Relaxed structures: Y3PtNi8

One point defect at a time was put into Y3PtNi8: Y-on-Ni antisite (site 3 of 4); Y vacancy (next to 12 Ni, 1 Pt and 3 Y). The perfect cell has 36 atoms. Its lattice was held, and the atoms relaxed.

Y3PtNi8 (Cm), relaxed in r2SCAN:
{"group": "Cm", "cell": {"a": 8.557, "b": 4.94, "c": 8.603, "beta": 109.36}, "sites": [["Ni", "2a", 0.0706, 0.5, 0.2074], ["Ni", "2a", 0.0724, 0, 0.7114], ["Ni", "2a", 0.3202, 0.5, 0.4604], ["Ni", "2a", 0.3202, 0, 0.9606], ["Ni", "4b", 0.3184, 0.2522, 0.2074], ["Ni", "4b", 0.3195, 0.2472, 0.7113], ["Pt", "2a", 0.1382, 0.5, 0.9146], ["Y", "2a", 0.0001, 0, 0.0004], ["Y", "2a", 0.019, 0.5, 0.5572], ["Y", "2a", 0.131, 0, 0.393]]}

Y3PtNi8 (started in Cm), relaxed in PBEsol (doubtful: it relaxed to a cell whose proportions differ from the given one's by over 8%):
{"group": "R3m", "cell": {"a": 4.908, "c": 24.173}, "sites": [["Ni", "3a", 0, 0, 0.3203], ["Ni", "3a", 0, 0, 0.8202], ["Ni", "9b", 0.168, 0.336, 0.4026], ["Ni", "9b", 0.1682, 0.3363, 0.904], ["Pt", "3a", 0, 0, 0.6377], ["Y", "3a", 0, 0, 0.0007], ["Y", "3a", 0, 0, 0.1312], ["Y", "3a", 0, 0, 0.5183]]}

A neutral Y-on-Ni antisite (site 3 of 4) in Y3PtNi8 (Cm), 36-atom cell, relaxed in r2SCAN:
36
Lattice="0 -8.5568 0 -7.4104 4.2784 0 2.4701 -1.4261 -8.1164" pbc="T T T"
Y 0.114 -5.536 -8.042
Y -2.56 -1.609 -8.042
Ni -2.441 -4.375 -7.82
Ni -4.842 0.023 -7.82
Ni 0.119 -0.069 -7.736
Pt -5.017 -2.948 -7.453
Pt 0.044 -2.738 -7.453
Pt -2.474 1.428 -7.117
Ni 0.013 -7.153 -5.783
Ni -3.658 -5.006 -5.787
Ni -1.24 -5.021 -5.758
Ni -3.682 -0.694 -5.758
Ni -1.209 -0.713 -5.783
Ni 1.258 -0.727 -5.798
Ni -4.905 1.393 -5.787
Ni 1.293 -4.991 -5.75
Ni -2.441 -2.902 -5.75
Y -4.924 -2.898 -4.577
Y 0.048 -2.844 -4.577
Y -2.474 1.428 -4.405
Ni -4.939 2.851 -3.831
Ni -0.021 -5.723 -3.736
Ni -2.464 -1.399 -3.736
Y -2.374 -4.132 -3.247
Y -5.019 -0.157 -3.247
Y -0.04 0.023 -3.247
Ni -4.996 -4.086 -1.923
Ni -6.37 2.091 -1.923
Ni -1.223 -6.382 -1.677
Ni -0.023 -4.295 -1.672
Ni -6.223 -2.1 -1.657
Ni -3.702 -2.111 -1.672
Ni -1.293 -2.118 -1.657
Ni -2.495 -0.029 -1.677
Y -3.921 2.264 -1.41
Y -7.315 4.223 -0.059

A neutral Y-on-Ni antisite (site 3 of 4) in Y3PtNi8 (Cm), 36-atom cell, relaxed in PBEsol (doubtful: it relaxed to a cell whose proportions differ from the given one's by over 8%):
36
Lattice="0 -8.5008 0 -7.3619 4.2504 0 2.454 -1.4168 -8.0577" pbc="T T T"
Y 0.093 -5.513 -8.007
Y -2.541 -1.574 -8.007
Ni -2.435 -4.322 -7.755
Ni -4.836 0.02 -7.755
Ni 0.115 -0.067 -7.669
Pt -4.975 -2.9 -7.371
Pt 0.024 -2.743 -7.371
Pt -2.471 1.427 -7.147
Ni 0.015 -7.1 -5.744
Ni -3.643 -4.968 -5.745
Ni -1.226 -4.973 -5.73
Ni 1.268 -4.958 -5.717
Ni -2.434 -2.87 -5.717
Ni -3.669 -0.702 -5.73
Ni -1.205 -0.713 -5.744
Ni 1.249 -0.721 -5.736
Ni -4.881 1.389 -5.745
Y -4.901 -2.876 -4.505
Y 0.04 -2.818 -4.505
Y -2.444 1.411 -4.423
Ni -4.905 2.832 -3.786
Ni -0.022 -5.68 -3.711
Ni -2.454 -1.391 -3.711
Y -2.37 -4.115 -3.239
Y -4.983 -0.141 -3.239
Y -0.042 0.024 -3.208
Ni -4.973 -4.109 -1.841
Ni -6.29 2.111 -1.841
Ni -1.188 -6.344 -1.661
Ni -0.018 -4.258 -1.669
Ni -6.162 -2.083 -1.656
Ni -3.684 -2.106 -1.669
Ni -1.277 -2.123 -1.656
Ni -2.462 -0.049 -1.661
Y -3.811 2.2 -1.461
Y -7.299 4.214 -0.052

A neutral Y vacancy (next to 12 Ni, 1 Pt and 3 Y) in Y3PtNi8 (Cm), 36-atom cell, relaxed in r2SCAN:
35
Lattice="0 -8.5568 0 -7.4104 4.2784 0 2.4701 -1.4261 -8.1164" pbc="T T T"
Ni -2.448 -4.267 -7.805
Ni 0.001 -0.025 -7.805
Ni -4.972 0.019 -7.735
Pt -2.462 -7.12 -7.356
Pt -4.945 -2.865 -7.356
Pt 0.021 -2.864 -7.075
Ni 0.007 -7.185 -5.791
Ni -3.654 -4.97 -5.791
Ni -1.197 -4.985 -5.809
Ni 1.19 -4.982 -5.791
Ni -2.433 -2.83 -5.811
Ni -1.235 -0.756 -5.811
Ni -3.743 -0.691 -5.786
Ni 1.249 -0.749 -5.809
Ni -4.971 1.46 -5.791
Y -4.933 -2.853 -4.404
Y -2.466 1.421 -4.404
Ni -2.611 -1.345 -3.753
Ni 0.002 -5.886 -3.738
Ni -4.782 -5.616 -3.738
Y -1.989 -4.007 -3.384
Y 0.006 -0.552 -3.384
Y -5.392 0.261 -3.371
Ni -3.692 -6.377 -1.704
Ni -1.221 -6.448 -1.711
Ni -4.907 -4.275 -1.711
Ni -6.204 -2.171 -1.704
Ni -3.741 -2.094 -1.742
Ni -2.527 0.008 -1.742
Ni -0.001 -4.315 -1.538
Ni -1.324 -2.088 -1.528
Ni -6.144 2.159 -1.538
Y -0.008 -8.53 -0.073
Y -2.497 -4.285 -0.073
Y -4.901 -0.023 -0.068

A neutral Y vacancy (next to 12 Ni, 1 Pt and 3 Y) in Y3PtNi8 (Cm), 36-atom cell, relaxed in PBEsol (doubtful: it relaxed to a cell whose proportions differ from the given one's by over 8%):
35
Lattice="0 -8.5008 0 -7.3619 4.2504 0 2.454 -1.4168 -8.0577" pbc="T T T"
Ni -2.432 -4.239 -7.749
Ni -4.936 0.016 -7.683
Ni 0.001 -0.024 -7.749
Pt -2.445 -7.075 -7.29
Pt -4.911 -2.846 -7.29
Pt 0.015 -2.842 -7.05
Ni 0.006 -7.132 -5.754
Ni -1.192 -4.956 -5.768
Ni 1.184 -4.951 -5.75
Ni -3.636 -4.94 -5.754
Ni -2.423 -2.811 -5.77
Ni -1.231 -0.747 -5.77
Ni 1.242 -0.74 -5.768
Ni -4.936 1.45 -5.75
Ni -3.714 -0.689 -5.748
Y -4.902 -2.834 -4.357
Y -2.451 1.412 -4.357
Ni 0.001 -5.841 -3.711
Ni -4.756 -5.581 -3.711
Ni -2.589 -1.339 -3.724
Y -1.993 -3.99 -3.358
Y 0.005 -0.53 -3.358
Y -5.346 0.253 -3.347
Ni -1.215 -6.405 -1.693
Ni -3.666 -6.339 -1.687
Ni -4.876 -4.246 -1.693
Ni -6.16 -2.157 -1.687
Ni -3.713 -2.084 -1.718
Ni -2.506 0.007 -1.718
Ni -0.002 -4.286 -1.535
Ni -1.304 -2.08 -1.522
Ni -6.105 2.144 -1.535
Y -0.006 -8.477 -0.08
Y -2.478 -4.257 -0.08
Y -4.873 -0.02 -0.076
